Computed properties of Ca3TaO4 (Pm-3m)

Ca3TaO4 was derived from Ca3VO4 (Pm-3m; itself made from Mg3VO4 by substitution) by replacing V by Ta.

We optimised the atoms and lattice with plane-wave PBEsol, keeping the symmetry. For comparison we relaxed it with the machine-learned potential PET-OMat-S and r2SCAN.

Computing times, on virtual CPUs of a shared Intel Xeon (Granite Rapids) server
Method | k-points | One run
PBEsol | 7×7×7 | 13 s on 1 CPU
r2SCAN | 7×7×7 | 38 s on 1 CPU
HSEsol | 4×4×4 | 2.2 min on 2 CPUs
PET-OMat-S | n/a | under 1 s on 1 CPU
One run is the wall time to compute the 16-atom cell from scratch, at fixed geometry with those k-points, plus any analysis of its bands, orbitals and charges, which differs between methods.

A machine-learned potential finds that this structure, once disturbed, distorts and gains at least 67 meV per atom.

Property | PBEsol | PET-OMat-S | r2SCAN
Formation energy (eV/atom) | −2.448 | n/a | −2.549
Volume per atom (Å³) | 12.27 | 12.96 | 12.55
Bulk modulus (GPa) | 154 | 121 | 152
Shear modulus (GPa) | 90 | 64 | 87
Debye temperature from elasticity (K) | 547 | 467 | 540

It has no band gap in PBEsol, and the states at the Fermi level are mainly Ta d.

At 0 K, PBEsol finds it unstable, with imaginary vibration at the zone centre (down to 75i cm⁻¹).

The crystal is cubic (Pm-3m). Its 16-atom cell in POSCAR format:
Ca3TaO4
1.0
4.6125 4.6125 0
4.6125 0 4.6125
4.6125 -4.6125 0
O Ca Ta
8 6 2
Direct
0.25 0 0.25
0.25 0.5 0.75
0.75 0.5 0.75
0.25 0 0.75
0.75 0 0.75
0.75 0.5 0.25
0.25 0.5 0.25
0.75 0 0.25
0 0.5 0.5
0 0.5 0
0.5 0 0
0.5 0.5 0
0.5 0.5 0.5
0 0 0.5
0 0 0
0.5 0 0.5